Relaxed structures: Ca2Pd2In3

The outermost plane of Ca on both faces of a (110) film of Ca2Pd2In3 was replaced by Li, Sr or Ba. The film has 14 atoms in its cell. They relaxed, at the in-plane lattice that an earlier step gave it.

A (110) film of Ca2Pd2In3, about 8 Å thick (on the ordered crystal's own axes), relaxed in PBEsol:
14
Lattice="7.443 0.0014 0 -2.0863 5.2264 0 0 0 19.9789" pbc="T T F"
Ca 5.294 0.231 6.707
Pd 0.883 0.297 6.879
In 2.571 2.274 7.358
In 5.37 3.274 7.896
In 0.692 4.429 8.53
Ca 0.145 1.146 9.426
Pd 4.413 1.274 9.454
Pd -1.144 3.528 10.525
Ca 3.125 3.657 10.553
In 2.577 0.373 11.449
In 5.342 1.53 12.083
In 0.698 2.528 12.621
Pd 2.387 4.506 13.1
Ca 5.418 4.573 13.272

A (110) film of Ca2Pd2In3, about 8 Å thick (on the ordered crystal's own axes), with Li for the outermost Ca, relaxed in PBEsol:
14
Lattice="7.443 0.0014 0 -2.0863 5.2264 0 0 0 19.564" pbc="T T F"
Pd 0.837 0.306 6.752
Li 5.397 0.11 6.909
In 2.594 2.241 7.217
In 5.402 3.189 7.637
In 0.707 4.456 8.282
Ca 0.124 1.118 9.254
Pd 4.417 1.268 9.277
Pd -1.148 3.534 10.287
Ca 3.146 3.684 10.31
In 2.563 0.346 11.282
In 5.31 1.615 11.927
In 0.675 2.562 12.347
Li 5.315 4.694 12.655
Pd 2.433 4.497 12.812

A (110) film of Ca2Pd2In3, about 8 Å thick (on the ordered crystal's own axes), with Sr for the outermost Ca, relaxed in PBEsol:
14
Lattice="7.443 0.0014 0 -2.0863 5.2264 0 0 0 19.564" pbc="T T F"
Sr 5.25 0.294 6.221
Pd 0.981 0.248 6.625
In 2.551 2.299 7.151
In 5.338 3.325 7.739
In 0.717 4.419 8.345
Ca 0.137 1.151 9.176
Pd 4.404 1.278 9.231
Pd -1.135 3.524 10.333
Ca 3.132 3.651 10.388
In 2.552 0.383 11.219
In 5.374 1.478 11.825
In 0.719 2.503 12.413
Pd 2.288 4.555 12.939
Sr 5.462 4.509 13.343

A (110) film of Ca2Pd2In3, about 8 Å thick (on the ordered crystal's own axes), with Ba for the outermost Ca, relaxed in PBEsol:
14
Lattice="7.443 0.0014 0 -2.0863 5.2264 0 0 0 19.564" pbc="T T F"
Ba 5.242 0.332 5.98
Pd 1.011 0.227 6.605
In 2.539 2.309 7.144
In 5.323 3.341 7.762
In 0.73 4.425 8.344
Ca 0.129 1.153 9.166
Pd 4.395 1.275 9.228
Pd -1.125 3.527 10.336
Ca 3.141 3.649 10.398
In 2.539 0.378 11.22
In 5.389 1.463 11.802
In 0.73 2.493 12.42
Pd 2.258 4.575 12.959
Ba 5.47 4.471 13.584
